Relaxed structures: BaSi4O9

In BaSi4O9, one Si atom in 8 (6-fold site) was replaced by Zn, Se or Nb. All runs used one cell of 28 atoms, in which the atoms and the lattice relaxed.

BaSi4O9 (P-6c2), relaxed in r2SCAN+D3(BJ)-ATM:
{"group": "P-6c2", "cell": {"a": 6.497, "c": 9.362}, "sites": [["Ba", "2a", 0, 0, 0], ["O", "6k", 0.4018, 0.145, 0.75], ["O", "12l", 0.1102, 0.4391, 0.1069], ["Si", "2c", "1/3", "2/3", 0], ["Si", "6k", 0.4541, 0.0327, 0.25]]}

Zn substituting for Si (6-fold site) in BaSi4O9 (P-6c2), 1 in 8, spin-polarized, relaxed in r2SCAN:
{"group": "P312", "cell": {"a": 6.568, "c": 9.691}, "sites": [["Ba", "1a", 0, 0, 0], ["Ba", "1b", 0, 0, 0.5], ["O", "6l", 0.0861, 0.417, 0.1179], ["O", "6l", 0.1145, 0.4406, 0.3964], ["O", "6l", 0.4059, 0.1441, 0.7316], ["Si", "1d", "1/3", "2/3", 0.5], ["Si", "6l", 0.4527, 0.0371, 0.2613], ["Zn", "1c", "1/3", "2/3", 0]]}

Zn substituting for Si (6-fold site) in BaSi4O9 (P-6c2), 1 in 8, spin-polarized, relaxed in PBEsol:
{"group": "P312", "cell": {"a": 6.554, "c": 9.729}, "sites": [["Ba", "1a", 0, 0, 0], ["Ba", "1b", 0, 0, 0.5], ["O", "6l", 0.0868, 0.4135, 0.1175], ["O", "6l", 0.1145, 0.4381, 0.397], ["O", "6l", 0.4038, 0.1416, 0.7313], ["Si", "1d", "1/3", "2/3", 0.5], ["Si", "6l", 0.451, 0.0362, 0.2607], ["Zn", "1c", "1/3", "2/3", 0]]}

Zn substituting for Si (6-fold site) in BaSi4O9 (P-6c2), 1 in 8, spin-polarized, relaxed in r2SCAN+D3(BJ)-ATM:
{"group": "P312", "cell": {"a": 6.552, "c": 9.67}, "sites": [["Ba", "1a", 0, 0, 0], ["Ba", "1b", 0, 0, 0.5], ["O", "6l", 0.0864, 0.4166, 0.1174], ["O", "6l", 0.1144, 0.4401, 0.3964], ["O", "6l", 0.4053, 0.1434, 0.732], ["Si", "1d", "1/3", "2/3", 0.5], ["Si", "6l", 0.4524, 0.0369, 0.2611], ["Zn", "1c", "1/3", "2/3", 0]]}

Se substituting for Si (6-fold site) in BaSi4O9 (P-6c2), 1 in 8, relaxed in r2SCAN:
{"group": "P312", "cell": {"a": 6.617, "c": 9.618}, "sites": [["Ba", "1a", 0, 0, 0], ["Ba", "1b", 0, 0, 0.5], ["O", "6l", 0.0826, 0.4118, 0.1171], ["O", "6l", 0.1156, 0.4397, 0.3959], ["O", "6l", 0.4088, 0.1437, 0.7313], ["Se", "1c", "1/3", "2/3", 0], ["Si", "1d", "1/3", "2/3", 0.5], ["Si", "6l", 0.4525, 0.0403, 0.2625]]}

Se substituting for Si (6-fold site) in BaSi4O9 (P-6c2), 1 in 8, relaxed in PBEsol:
{"group": "P312", "cell": {"a": 6.601, "c": 9.646}, "sites": [["Ba", "1a", 0, 0, 0], ["Ba", "1b", 0, 0, 0.5], ["O", "6l", 0.0839, 0.4093, 0.1164], ["O", "6l", 0.1156, 0.437, 0.3963], ["O", "6l", 0.4065, 0.1414, 0.7321], ["Se", "1c", "1/3", "2/3", 0], ["Si", "1d", "1/3", "2/3", 0.5], ["Si", "6l", 0.4511, 0.0393, 0.2619]]}

Se substituting for Si (6-fold site) in BaSi4O9 (P-6c2), 1 in 8, relaxed in r2SCAN+D3(BJ)-ATM:
{"group": "P312", "cell": {"a": 6.603, "c": 9.6}, "sites": [["Ba", "1a", 0, 0, 0], ["Ba", "1b", 0, 0, 0.5], ["O", "6l", 0.0825, 0.4113, 0.1169], ["O", "6l", 0.1157, 0.4392, 0.3959], ["O", "6l", 0.4083, 0.143, 0.7313], ["Se", "1c", "1/3", "2/3", 0], ["Si", "1d", "1/3", "2/3", 0.5], ["Si", "6l", 0.4522, 0.0402, 0.2624]]}

Nb substituting for Si (6-fold site) in BaSi4O9 (P-6c2), 1 in 8, spin-polarized, relaxed in r2SCAN:
{"group": "P312", "cell": {"a": 6.62, "c": 9.739}, "sites": [["Ba", "1a", 0, 0, 0], ["Ba", "1b", 0, 0, 0.5], ["Nb", "1c", "1/3", "2/3", 0], ["O", "6l", 0.0839, 0.4167, 0.1226], ["O", "6l", 0.1157, 0.4391, 0.3973], ["O", "6l", 0.4093, 0.1429, 0.7279], ["Si", "1d", "1/3", "2/3", 0.5], ["Si", "6l", 0.4516, 0.0413, 0.2659]]}

Nb substituting for Si (6-fold site) in BaSi4O9 (P-6c2), 1 in 8, spin-polarized, relaxed in PBEsol:
{"group": "P312", "cell": {"a": 6.602, "c": 9.763}, "sites": [["Ba", "1a", 0, 0, 0], ["Ba", "1b", 0, 0, 0.5], ["Nb", "1c", "1/3", "2/3", 0], ["O", "6l", 0.0858, 0.4151, 0.1216], ["O", "6l", 0.1156, 0.4364, 0.3976], ["O", "6l", 0.4068, 0.1405, 0.7289], ["Si", "1d", "1/3", "2/3", 0.5], ["Si", "6l", 0.4501, 0.0403, 0.2652]]}

Nb substituting for Si (6-fold site) in BaSi4O9 (P-6c2), 1 in 8, spin-polarized, relaxed in r2SCAN+D3(BJ)-ATM:
{"group": "P312", "cell": {"a": 6.605, "c": 9.723}, "sites": [["Ba", "1a", 0, 0, 0], ["Ba", "1b", 0, 0, 0.5], ["Nb", "1c", "1/3", "2/3", 0], ["O", "6l", 0.0838, 0.4159, 0.1224], ["O", "6l", 0.1158, 0.4386, 0.3973], ["O", "6l", 0.4087, 0.1422, 0.7279], ["Si", "1d", "1/3", "2/3", 0.5], ["Si", "6l", 0.4511, 0.0412, 0.2659]]}
